Crystal record: Ba2Ag2S2Se (C2/m)

The starting structure is a calculated one from the Alexandria database (agm004556382).

Method
Structure relaxed by HSE06 in our DFT code. Also run on that structure: SCAN (VASP). Relaxed separately: r2SCAN (our DFT code) and the machine-learned potential SevenNet-l3i5.

Computing times, on virtual CPUs of a shared AMD EPYC server
Method | k-points | One run
HSE06 (our DFT code) | 6×6×5 | 2.3 min on 4 CPUs
r2SCAN (our DFT code) | 6×6×5 | 94 s on 1 CPU
SCAN (VASP) | 6×6×5 | not given
DSH (our DFT code) | 4×4×3 | 85 s on 2 CPUs
SevenNet-l3i5 | n/a | under 1 s on 1 CPU
One run is the wall time to compute the 7-atom cell from scratch, at fixed geometry with those k-points, plus any analysis of its bands, orbitals and charges, which differs between methods. One run of DSH (our DFT code) leaves out the run for its permittivity.

The formation energy's elemental references include the S8 molecule.

Structure
The crystal is monoclinic (C2/m). Its primitive cell in extended XYZ format, in Å:
7
Lattice="-7.8592 -0.0303 0.0759 -6.5804 -4.2972 0.0759 1.755 0.526 6.036" pbc="T T T"
S -4.083 -1.224 1.84
S -8.602 -2.578 4.348
Se 0 0 0
Ag -0.208 -0.062 4.278
Ag -12.477 -3.739 1.91
Ba -3.533 -1.059 4.909
Ba -9.152 -2.743 1.279

Properties
Property | Method and value
Band gap (eV) | HSE06 gives 2.00, r2SCAN gives 1.41, SCAN gives 1.38
Formation energy (eV/atom) | HSE06 gives −1.374, r2SCAN gives −1.420, SevenNet-l3i5 gives −1.235
Volume per atom (Å³) | HSE06 gives 29.04, r2SCAN gives 28.58, SevenNet-l3i5 gives 29.02
Bulk modulus (GPa) | SevenNet-l3i5 gives 42
Harmonic-mean electron mass (m_e) | r2SCAN gives 0.306
Harmonic-mean hole mass (m_e) | r2SCAN gives 0.87
Shear modulus (GPa) | SevenNet-l3i5 gives 17
Debye temperature from elasticity (K) | SevenNet-l3i5 gives 195

Local-orbital LDA in the program SIESTA disagrees on the harmonic-mean electron mass, giving 0.411 m_e. The hybrid DSH in our DFT code disagrees on the band gap, giving 2.53 eV.

Stability
At 0 K, HSE06 finds no imaginary vibration at the zone centre.